Relaxed structures: Zr2PdAl

The outermost plane of Al on both faces of a (110) film of Zr2PdAl was replaced by Si, Ga or In. The film has 20 atoms in its cell. They relaxed, at the in-plane lattice that an earlier step gave it.

A (110) film of Zr2PdAl, about 11 Å thick, relaxed in PBEsol:
20
Lattice="8.0181 0 0 0 4.2512 0 0 0 21.4951" pbc="T T F"
Al 4.009 0 6.534
Zr 1.793 2.126 6.486
Zr 6.225 2.126 6.486
Pd 0 0 6.662
Al 4.009 2.126 8.504
Zr 2.004 0 8.624
Zr 6.014 0 8.624
Pd 0 2.126 8.621
Pd 0 0 10.748
Al 4.009 0 10.748
Zr 1.951 2.126 10.748
Zr 6.067 2.126 10.748
Zr 2.004 0 12.871
Zr 6.014 0 12.871
Pd 0 2.126 12.874
Al 4.009 2.126 12.991
Pd 0 0 14.833
Al 4.009 0 14.961
Zr 1.793 2.126 15.01
Zr 6.225 2.126 15.01

A (110) film of Zr2PdAl, about 11 Å thick, with Si for the outermost Al, relaxed in PBEsol:
20
Lattice="8.0181 0 0 0 4.2512 0 0 0 21.5243" pbc="T T F"
Zr 1.898 2.126 6.499
Zr 6.12 2.126 6.499
Pd 0 0 6.708
Si 4.009 0 6.695
Zr 1.998 0 8.629
Zr 6.021 0 8.629
Pd 0 2.126 8.61
Al 4.009 2.126 8.579
Pd 0 0 10.762
Al 4.009 0 10.762
Zr 1.947 2.126 10.762
Zr 6.071 2.126 10.762
Zr 1.998 0 12.895
Zr 6.021 0 12.895
Pd 0 2.126 12.914
Al 4.009 2.126 12.945
Pd 0 0 14.816
Si 4.009 0 14.83
Zr 1.898 2.126 15.026
Zr 6.12 2.126 15.026

A (110) film of Zr2PdAl, about 11 Å thick, with Ga for the outermost Al, relaxed in PBEsol:
20
Lattice="8.0181 0 0 0 4.2512 0 0 0 21.5243" pbc="T T F"
Zr 1.823 2.126 6.505
Zr 6.195 2.126 6.505
Ga 4.009 0 6.575
Pd 0 0 6.678
Zr 2.002 0 8.635
Zr 6.016 0 8.635
Pd 0 2.126 8.623
Al 4.009 2.126 8.557
Pd 0 0 10.762
Al 4.009 0 10.762
Zr 1.943 2.126 10.762
Zr 6.075 2.126 10.762
Zr 2.002 0 12.889
Zr 6.016 0 12.889
Pd 0 2.126 12.901
Al 4.009 2.126 12.968
Pd 0 0 14.846
Ga 4.009 0 14.949
Zr 1.823 2.126 15.019
Zr 6.195 2.126 15.019

A (110) film of Zr2PdAl, about 11 Å thick, with In for the outermost Al, relaxed in PBEsol:
20
Lattice="8.0181 0 0 0 4.2512 0 0 0 21.5243" pbc="T T F"
In 4.009 0 6.299
Zr 1.751 2.126 6.487
Zr 6.267 2.126 6.487
Pd 0 0 6.69
Al 4.009 2.126 8.53
Zr 2.007 0 8.638
Zr 6.011 0 8.638
Pd 0 2.126 8.656
Pd 0 0 10.762
Al 4.009 0 10.762
Zr 1.951 2.126 10.762
Zr 6.067 2.126 10.762
Zr 2.007 0 12.886
Zr 6.011 0 12.886
Pd 0 2.126 12.868
Al 4.009 2.126 12.994
Pd 0 0 14.834
Zr 1.751 2.126 15.038
Zr 6.267 2.126 15.038
In 4.009 0 15.225
